CaMgSbH (P-6m2)

CaMgSbH was modelled from CaBePH (P3m1) by replacing P by Sb, then replacing Be by Mg.

Method
The geometry is from HSE06 (VASP, 520 eV cutoff) under symmetry constraints. Single-point runs followed with RPA@r2SCAN (VASP). Values from r2SCAN (VASP) follow a separate relaxation.

Computing times, on virtual CPUs of a shared Intel Xeon server
Method | k-points | One run
HSE06 (VASP) | 5×5×4 | not given
r2SCAN (VASP) | 8×8×6 | not given
GLLB-SC (GPAW) | 8×8×6 | 62 s on 2 CPUs
TM (VASP) | 8×8×6 | not given
CAM-B3LYP (VASP) | 4×4×3 | not given
RPA@r2SCAN (VASP) | n/a | not given
One run is the wall time to compute the 4-atom cell from scratch, at fixed geometry with those k-points, plus any analysis of its bands, orbitals and charges, which differs between methods. Semilocal runs correct the energies, forces and stresses of HSE06 (VASP) for a coarse k-mesh, and a single run's time leaves them out. The RPA's time for a cell covers about twenty starts of its program, on the primitive cell and several k-meshes, which count as one run.

The cell's proportions changed by 22% as it relaxed. A machine-learned potential finds that this structure, once disturbed, distorts and gains at least 32 meV per atom. Spin-orbit coupling is left out of the properties listed below, though the crystal holds Sb. The RPA's numerical error is about 5 meV per atom in a crystal with a clear gap and 15 in one without, or at times three times that, so it doesn't resolve smaller differences. The HSE06 k-mesh is coarse, which can put its gap about 0.05 eV off.

Structure
The crystal is hexagonal, P-6m2 (No. 187), with a = 4.669 Å, c = 4.394 Å. Its sites are H 1a (0, 0, 0); Mg 1b (0, 0, 1/2); Sb 1d (1/3, 2/3, 1/2); Ca 1e (2/3, 1/3, 0).

Properties
Property | Method and value
Band gap (eV) | HSE06 gives 1.57, r2SCAN gives 1.41
Formation energy (eV/atom) | HSE06 gives −0.626, r2SCAN gives −0.672, RPA@r2SCAN gives −0.637
Volume per atom (Å³) | HSE06 gives 20.74, r2SCAN gives 20.76
Harmonic-mean electron mass (m_e) | r2SCAN gives 0.282

In HSE06 the gap is indirect; the valence edge is mainly Sb p and H s. CAM-B3LYP typically makes a semiconductor's gap 2.5 eV too wide. The hybrid CAM-B3LYP in the program VASP disagrees on the band gap, giving 4.18 eV. GLLB-SC in the program GPAW disagrees on the band gap, giving 2.44 eV.

Stability
At 0 K, PBEsol in the program GPAW finds no imaginary vibration at the zone centre, though the machine-learned potential PET-MAD-S 1.6 finds it unstable, with imaginary vibration at the zone centre (down to 83i cm⁻¹).